Crystal record: Ir2CS (P63/mmc)

This crystal was built from Ti2CS (P63/mmc) by replacing Ti by Ir.

How was it computed?
PBEsol: plane-wave DFT, gave the structure
PET-OMat-S: machine-learned potential, relaxed for itself
r2SCAN: meta-GGA DFT, relaxed for itself

Computing times, on virtual CPUs of a shared Intel Xeon (Granite Rapids) server
Method | k-points | One run
PBEsol | 14×14×4 | 56 s on 1 CPU
r2SCAN | 14×14×4 | 37 s on 1 CPU
PET-OMat-S | n/a | under 1 s on 1 CPU
One run is the wall time to compute the 8-atom cell from scratch, at fixed geometry with those k-points, plus any analysis of its bands, orbitals and charges, which differs between methods.

A machine-learned potential finds that this structure, once disturbed, distorts and gains at least 408 meV per atom. The density of states is a broadened average over interpolated bands, and can be 20% or more from the value at the Fermi level itself. PBEsol: This metal's shear constants change too much with the k-mesh or smearing to give. The formation energy's elemental references include diamond-cubic C and the S8 molecule.

What does the calculation predict?
Property | Method and value
Formation energy (eV/atom) | PBEsol gives 0.695, PET-OMat-S gives 0.690, r2SCAN gives 0.705
Volume per atom (Å³) | PBEsol gives 12.62, PET-OMat-S gives 13.24, r2SCAN gives 12.90
Density of states at E_F (states/eV per atom) | PBEsol gives 0.53, r2SCAN gives 0.54
Highest phonon at Γ (cm⁻¹) | PBEsol gives 380, PET-OMat-S gives 398, r2SCAN gives 384

It has no band gap in PBEsol, and the states at the Fermi level are mainly Ir d.

What is known of its stability?
At 0 K, PBEsol finds it unstable against strain. In PBEsol it is unstable against its elements.

Where are the atoms?
{"space_group": "P63/mmc (No. 194)", "abc_angstrom": [3.352, 3.352, 10.372], "angles": [90, 90, 120], "sites": [["C", "2a", 0, 0, 0], ["S", "2d", 0.6667, 0.3333, 0.25], ["Ir", "4f", 0.3333, 0.6667, 0.0939]]}